Relaxed structures: LiCdBO3

In LiCdBO3, one Cd atom in 6 was replaced by Ga, In or Sb. All runs used one cell of 36 atoms, in which the atoms and the lattice relaxed.

LiCdBO3 (P-6), relaxed in HSE06:
{"group": "P-6", "cell": {"a": 8.309, "c": 3.279}, "sites": [["B", "1b", 0, 0, 0.5], ["B", "1c", "1/3", "2/3", 0], ["B", "1e", "2/3", "1/3", 0], ["Cd", "3k", 0.3694, 0.0057, 0.5], ["Li", "3j", 0.0083, 0.7159, 0], ["O", "3j", 0.1424, 0.5797, 0], ["O", "3j", 0.4756, 0.2263, 0], ["O", "3k", 0.0636, 0.8749, 0.5]]}

Ga substituting for Cd in LiCdBO3 (P-6), 1 in 6, relaxed in r2SCAN:
36
Lattice="0 0 -6.6263 -8.2122 -0.0355 0 -4.0754 7.088 0" pbc="T T T"
Li -5.165 0.259 -6.575
O -1.172 0.556 -6.623
O -7.002 0.683 -6.596
Li -5.369 4.375 -6.61
B -8.259 4.668 -6.535
B -12.22 7.016 -6.526
O -9.451 5.37 -6.338
O -3.913 5.667 -6.319
O -4.206 1.146 -4.97
Cd -7.136 2.265 -4.97
B -4.089 2.515 -4.97
O -2.813 3.127 -4.97
O -5.2 3.316 -4.97
Ga -10.823 4.994 -4.97
Cd -6.571 6.808 -4.97
O -9.451 5.37 -3.601
O -3.913 5.667 -3.62
Li -5.165 0.259 -3.365
B -8.259 4.668 -3.404
B -12.22 7.016 -3.413
O -1.172 0.556 -3.317
O -7.002 0.683 -3.343
Li -1.736 2.415 -3.288
O -8.294 3.304 -3.3
Li -5.369 4.375 -3.329
O -7.07 5.35 -3.304
O -4.415 0.989 -1.657
Cd -7.102 2.234 -1.657
B -4.11 2.342 -1.657
O -2.786 2.745 -1.657
O -5.122 3.289 -1.657
Cd -10.892 4.968 -1.657
Cd -6.61 6.882 -1.657
Li -1.736 2.415 -0.025
O -8.294 3.304 -0.013
O -7.07 5.35 -0.009

Ga substituting for Cd in LiCdBO3 (P-6), 1 in 6, relaxed in PBEsol:
36
Lattice="0 0 -6.5852 -8.2292 -0.0304 0 -4.0882 7.0974 0" pbc="T T T"
O -7.018 0.693 -6.562
Li -5.385 4.382 -6.572
Li -5.177 0.267 -6.537
B -8.276 4.677 -6.496
B -12.252 7.031 -6.493
O -9.473 5.386 -6.313
O -3.923 5.67 -6.295
O -4.216 1.141 -4.939
Cd -7.142 2.273 -4.939
B -4.098 2.514 -4.939
O -2.819 3.125 -4.939
O -5.213 3.317 -4.939
Ga -10.848 5.001 -4.939
Cd -6.598 6.83 -4.939
O -9.473 5.386 -3.565
O -3.923 5.67 -3.583
B -8.276 4.677 -3.382
B -12.252 7.031 -3.385
Li -5.177 0.267 -3.34
O -1.181 0.554 -3.291
O -7.018 0.693 -3.316
Li -1.741 2.415 -3.267
O -8.316 3.308 -3.283
Li -5.385 4.382 -3.306
O -7.081 5.357 -3.285
O -4.405 0.991 -1.646
Cd -7.118 2.25 -1.646
B -4.119 2.352 -1.646
O -2.797 2.775 -1.646
O -5.147 3.285 -1.646
Cd -10.914 4.98 -1.646
Cd -6.635 6.888 -1.646
O -1.181 0.554 -0.001
Li -1.741 2.415 -0.026
O -8.316 3.308 -0.009
O -7.081 5.357 -0.007

Ga substituting for Cd in LiCdBO3 (P-6), 1 in 6, relaxed in HSE06:
36
Lattice="0 0 -6.6773 -8.2053 -0.034 0 -4.0732 7.0849 0" pbc="T T T"
O -1.176 0.547 -6.674
Li -5.368 4.372 -6.651
Li -5.167 0.256 -6.631
O -7.005 0.691 -6.648
B -8.252 4.667 -6.582
B -12.213 7.015 -6.574
O -9.447 5.356 -6.386
O -3.905 5.669 -6.361
O -4.197 1.145 -5.008
Cd -7.133 2.259 -5.008
B -4.086 2.511 -5.008
O -2.819 3.128 -5.008
O -5.2 3.303 -5.008
Ga -10.815 4.992 -5.008
Cd -6.567 6.814 -5.008
O -3.905 5.669 -3.655
O -9.447 5.356 -3.63
Li -5.167 0.256 -3.385
O -7.005 0.691 -3.368
Li -5.368 4.372 -3.365
B -8.252 4.667 -3.434
B -12.213 7.015 -3.442
O -1.176 0.547 -3.342
Li -1.724 2.418 -3.301
O -8.272 3.307 -3.327
O -7.072 5.359 -3.336
O -4.381 0.989 -1.669
Cd -7.101 2.229 -1.669
B -4.101 2.343 -1.669
O -2.787 2.77 -1.669
O -5.127 3.271 -1.669
Cd -10.903 4.982 -1.669
Cd -6.594 6.863 -1.669
Li -1.724 2.418 -0.038
O -8.272 3.307 -0.011
O -7.072 5.359 -0.003

In substituting for Cd in LiCdBO3 (P-6), 1 in 6, spin-polarized, relaxed in r2SCAN:
36
Lattice="0 0 -6.5909 -8.3039 -0.0015 0 -4.1507 7.1894 0" pbc="T T T"
B -8.294 -0.001 -6.581
Li -5.27 0.314 -6.586
O -7.135 0.741 -6.584
B -8.309 4.779 -6.58
O -9.479 5.538 -6.529
O -4.059 5.793 -6.532
O -4.37 1.083 -4.943
Cd -7.209 2.342 -4.943
B -4.151 2.443 -4.943
O -2.839 2.941 -4.943
O -5.204 3.332 -4.943
In -10.976 5.095 -4.943
Cd -6.72 6.95 -4.943
O -9.479 5.538 -3.357
O -4.059 5.793 -3.354
B -8.294 -0.001 -3.305
Li -5.27 0.314 -3.3
O -1.223 0.61 -3.292
O -7.135 0.741 -3.302
Li -1.755 2.446 -3.273
O -8.395 3.409 -3.29
Li -5.428 4.423 -3.285
B -8.309 4.779 -3.307
O -7.089 5.409 -3.288
O -4.432 1.03 -1.648
Cd -7.199 2.331 -1.648
B -4.156 2.387 -1.648
O -2.84 2.822 -1.648
O -5.192 3.307 -1.648
Cd -10.982 5.043 -1.648
Cd -6.736 6.974 -1.648
O -1.223 0.61 -0.004
Li -1.755 2.446 -0.023
O -8.395 3.409 -0.005
Li -5.428 4.423 -0.01
O -7.089 5.409 -0.007

In substituting for Cd in LiCdBO3 (P-6), 1 in 6, spin-polarized, relaxed in PBEsol:
36
Lattice="0 0 -6.5615 -8.3118 0.0005 0 -4.1563 7.1939 0" pbc="T T T"
B -8.304 0.001 -6.556
Li -5.274 0.317 -6.558
O -7.143 0.75 -6.553
B -8.316 4.784 -6.554
O -9.49 5.546 -6.512
O -4.062 5.793 -6.518
O -4.367 1.078 -4.921
Cd -7.212 2.349 -4.921
B -4.155 2.443 -4.921
O -2.842 2.948 -4.921
O -5.217 3.328 -4.921
In -10.988 5.102 -4.921
Cd -6.735 6.959 -4.921
B -8.304 0.001 -3.286
Li -5.274 0.317 -3.284
O -1.233 0.608 -3.278
O -7.143 0.75 -3.289
Li -1.758 2.448 -3.259
O -8.402 3.408 -3.275
Li -5.436 4.424 -3.269
B -8.316 4.784 -3.288
O -7.092 5.416 -3.276
O -9.49 5.546 -3.331
O -4.062 5.793 -3.324
O -4.42 1.025 -1.64
Cd -7.206 2.336 -1.64
B -4.16 2.389 -1.64
O -2.846 2.841 -1.64
O -5.21 3.298 -1.64
Cd -10.991 5.045 -1.64
Cd -6.746 6.976 -1.64
O -1.233 0.608 -0.003
Li -1.758 2.448 -0.022
O -8.402 3.408 -0.005
Li -5.436 4.424 -0.012
O -7.092 5.416 -0.005

Sb substituting for Cd in LiCdBO3 (P-6), 1 in 6, relaxed in PBEsol:
36
Lattice="0 0 -6.669 -8.3723 0.0145 0 -4.1993 7.1494 0" pbc="T T T"
O -1.245 0.607 -6.665
O -7.199 0.713 -6.638
O -4.366 1.108 -5.002
Cd -7.287 2.333 -5.002
B -4.207 2.479 -5.002
O -2.901 3.038 -5.002
O -5.286 3.335 -5.002
Sb -11.05 5.263 -5.002
Cd -6.782 6.91 -5.002
O -7.199 0.713 -3.366
Li -5.295 0.344 -3.308
O -1.245 0.607 -3.338
Li -1.769 2.441 -3.298
O -8.459 3.378 -3.33
Li -5.51 4.377 -3.301
B -8.362 4.752 -3.306
O -7.143 5.39 -3.333
O -9.531 5.517 -3.266
O -4.146 5.732 -3.278
B -4.214 7.136 -3.321
O -4.453 1.004 -1.667
Cd -7.264 2.3 -1.667
B -4.197 2.366 -1.667
O -2.876 2.808 -1.667
O -5.247 3.271 -1.667
Cd -11.086 5.006 -1.667
Cd -6.796 6.931 -1.667
O -9.531 5.517 -0.068
O -4.146 5.732 -0.056
Li -5.295 0.344 -0.027
Li -1.769 2.441 -0.036
O -8.459 3.378 -0.004
Li -5.51 4.377 -0.033
B -8.362 4.752 -0.029
O -7.143 5.39 -0.002
B -4.214 7.136 -0.013
